Crystal record: YMn2O6 (P-31m)

The starting structure is a calculated one from the Alexandria database (agm005709664).

VASP relaxed the cell in r2SCAN, with PBE PAW potentials (O, Mn_pv, Y_sv), a 520 eV cutoff, Gaussian smearing of 0.1 eV. A copy was also relaxed with PBEsol (VASP).

Computing times, on virtual CPUs of a shared Intel Xeon server
Method | k-points | One run
r2SCAN (VASP) | 7×7×6 | not given
PBEsol (VASP) | 7×7×6 | not given
TPSS (VASP) | 7×7×6 | not given
TASK (VASP) | 7×7×6 | not given
RPA@r2SCAN (VASP) | n/a | not given
PBEsol+DMFT (w2dynamics) | 10×10×10 | 6.6 min on 8 CPUs
One run is the wall time to compute the 9-atom cell from scratch, at fixed geometry with those k-points, plus any analysis of its bands, orbitals and charges, which differs between methods. The RPA's time for a cell covers about twenty starts of its program, on the primitive cell and several k-meshes, which count as one run. DMFT's k-points and times are for primitive cells, which can have fewer atoms, and one run covers its bands and all the iterations of its loop.

r2SCAN often misses the gap of magnetic compounds like this one. The formation energy's elemental references include antiferromagnetic fcc Mn. Optical values are for the mean permittivity over polarisations, from direct transitions, broadened by 0.1 eV or more, and lack excitons, local fields and phonons. They have a k-mesh of their own (10×10×8), which can leave them a few per cent off. In tests on transparent crystals, the index at 589 nm was typically 11% too high in PBEsol and 6% too high in r2SCAN. Where d or f shells are partly filled, semilocal DFT can put their empty levels several eV too low, or make an insulator a metal, and the spectrum is then far off. Bulk YMn2O6 was computed with parallel spins. At its relaxed geometry under PBEsol, the lower of two antiparallel starts ends about 25 meV per magnetic atom higher, and no other order was tried.

The crystal is trigonal (P-31m). Its primitive cell in POSCAR format:
YMn2O6
1.0
4.8913 0 0
-2.4456 4.236 0
0 0 4.8655
O Mn Y
6 2 1
Direct
0.368 0 0.2866
0.632 0 0.7134
0 0.368 0.2866
0 0.632 0.7134
0.632 0.632 0.2866
0.368 0.368 0.7134
0.3333 0.6667 0.5
0.6667 0.3333 0.5
0 0 0

Property | Method and value
Formation energy (eV/atom) | r2SCAN gives −2.454, PBEsol gives −2.252
Spin moment per atom (μB) | r2SCAN gives 0.56, PBEsol gives 0.56
Volume per atom (Å³) | r2SCAN gives 11.20, PBEsol gives 11.02
Reflectance at 589 nm (%) | r2SCAN gives 18.0, PBEsol gives 30.3

It has no band gap in r2SCAN, and the states at the Fermi level are mainly O p and Mn d. In GPAW, PBEsol gives a reflectance at 589 nm of 25.0% (while in VASP it gives 30.3%). The hybrid HSE06 in the program VASP has no result, as it failed a test of convergence. Dynamical mean-field theory (PBEsol+DMFT in w2dynamics; U = 6.8 eV and J = 0.76 eV on Mn d; a static U of 8 eV on O p) describes the paramagnet at 600 K. Such results depend on U and J, and some true Mott insulators stay metals. The paramagnet is a metal whose carriers scatter strongly off the large moments of Mn, so no mass enhancement is given. It has unscreened d moments of up to 2.4 μB.

At 0 K, the machine-learned potential PET-OMat-S finds no imaginary vibration in a supercell of 72 atoms. The RPA's numerical error is about 5 meV per atom in a crystal with a clear gap and 15 in one without (40 in a magnetic metal), or at times three times that, so it doesn't resolve smaller differences. Its formation energies count from magnetic elements whose own energies can be 0.1 to 0.2 eV per atom off. In RPA@r2SCAN (VASP), at the r2SCAN geometry, this crystal's formation energy from the elements is −2.293 eV/atom.